Relaxed structures: Sr2Mn4Si3Ge

Hydrostatic pressure was applied to Sr2Mn4Si3Ge. The atoms and the lattice relaxed at each pressure.

Sr2Mn4Si3Ge (Amm2), spin-polarized, relaxed in PBEsol:
{"group": "Amm2", "cell": {"a": 5.642, "b": 5.639, "c": 10.835}, "sites": [["Ge", "2a", 0, 0, 0.6363], ["Mn", "8f", 0.2614, 0.2465, 0.2514], ["Si", "2a", 0, 0, 0.3589], ["Si", "2b", 0.5, 0, 0.1282], ["Si", "2b", 0.5, 0, 0.8715], ["Sr", "2a", 0, 0, 0.9994], ["Sr", "2b", 0.5, 0, 0.5003]]}

Sr2Mn4Si3Ge (Amm2), at 2 GPa, spin-polarized, relaxed in PBEsol:
{"group": "Amm2", "cell": {"a": 5.61, "b": 5.607, "c": 10.702}, "sites": [["Ge", "2a", 0, 0, 0.3668], ["Mn", "8f", 0.2598, 0.2468, 0.7486], ["Si", "2a", 0, 0, 0.6384], ["Si", "2b", 0.5, 0, 0.1277], ["Si", "2b", 0.5, 0, 0.8724], ["Sr", "2a", 0, 0, 0.0005], ["Sr", "2b", 0.5, 0, 0.4997]]}

Sr2Mn4Si3Ge (Amm2), at 2 GPa, spin-polarized, relaxed in r2SCAN (doubtful):
{"group": "Amm2", "cell": {"a": 5.674, "b": 5.671, "c": 11.106}, "sites": [["Ge", "2a", 0, 0, 0.3664], ["Mn", "8f", 0.2605, 0.2468, 0.7487], ["Si", "2a", 0, 0, 0.6388], ["Si", "2b", 0.5, 0, 0.1262], ["Si", "2b", 0.5, 0, 0.874], ["Sr", "2a", 0, 0, 0.0001], ["Sr", "2b", 0.5, 0, 0.4999]]}

Sr2Mn4Si3Ge (Amm2), at 4 GPa, spin-polarized, relaxed in PBEsol:
{"group": "Amm2", "cell": {"a": 5.579, "b": 5.577, "c": 10.597}, "sites": [["Ge", "2a", 0, 0, 0.3691], ["Mn", "8f", 0.2587, 0.2471, 0.7486], ["Si", "2a", 0, 0, 0.6363], ["Si", "2b", 0.5, 0, 0.127], ["Si", "2b", 0.5, 0, 0.8729], ["Sr", "2a", 0, 0, 0.0004], ["Sr", "2b", 0.5, 0, 0.4997]]}

Sr2Mn4Si3Ge (Amm2), at 4 GPa, spin-polarized, relaxed in r2SCAN (doubtful):
{"group": "Amm2", "cell": {"a": 5.643, "b": 5.641, "c": 10.95}, "sites": [["Ge", "2a", 0, 0, 0.6324], ["Mn", "8f", 0.2609, 0.2467, 0.2513], ["Si", "2a", 0, 0, 0.3625], ["Si", "2b", 0.5, 0, 0.1242], ["Si", "2b", 0.5, 0, 0.8756], ["Sr", "2a", 0, 0, 0.9999], ["Sr", "2b", 0.5, 0, 0.5001]]}

Sr2Mn4Si3Ge (Amm2), at 6 GPa, spin-polarized, relaxed in PBEsol:
{"group": "Amm2", "cell": {"a": 5.549, "b": 5.547, "c": 10.513}, "sites": [["Ge", "2a", 0, 0, 0.371], ["Mn", "8f", 0.2578, 0.2473, 0.7486], ["Si", "2a", 0, 0, 0.6346], ["Si", "2b", 0.5, 0, 0.1263], ["Si", "2b", 0.5, 0, 0.8733], ["Sr", "2a", 0, 0, 0.0004], ["Sr", "2b", 0.5, 0, 0.4998]]}

Sr2Mn4Si3Ge (Amm2), at 6 GPa, spin-polarized, relaxed in r2SCAN (doubtful):
{"group": "Amm2", "cell": {"a": 5.615, "b": 5.613, "c": 10.825}, "sites": [["Ge", "2a", 0, 0, 0.369], ["Mn", "8f", 0.2606, 0.2467, 0.7487], ["Si", "2a", 0, 0, 0.636], ["Si", "2b", 0.5, 0, 0.1236], ["Si", "2b", 0.5, 0, 0.8767], ["Sr", "2a", 0, 0, 0.0001], ["Sr", "2b", 0.5, 0, 0.4998]]}

Sr2Mn4Si3Ge (Amm2), at 8 GPa, spin-polarized, relaxed in PBEsol:
{"group": "Amm2", "cell": {"a": 5.521, "b": 5.518, "c": 10.442}, "sites": [["Ge", "2a", 0, 0, 0.6274], ["Mn", "8f", 0.2571, 0.2476, 0.2514], ["Si", "2a", 0, 0, 0.3667], ["Si", "2b", 0.5, 0, 0.1262], ["Si", "2b", 0.5, 0, 0.8743], ["Sr", "2a", 0, 0, 0.9997], ["Sr", "2b", 0.5, 0, 0.5002]]}

Sr2Mn4Si3Ge (Amm2), at 8 GPa, spin-polarized, relaxed in r2SCAN (doubtful):
{"group": "Amm2", "cell": {"a": 5.589, "b": 5.587, "c": 10.723}, "sites": [["Ge", "2a", 0, 0, 0.3703], ["Mn", "8f", 0.2603, 0.2466, 0.7487], ["Si", "2a", 0, 0, 0.6347], ["Si", "2b", 0.5, 0, 0.123], ["Si", "2b", 0.5, 0, 0.8774], ["Sr", "2a", 0, 0, 0.0001], ["Sr", "2b", 0.5, 0, 0.4998]]}
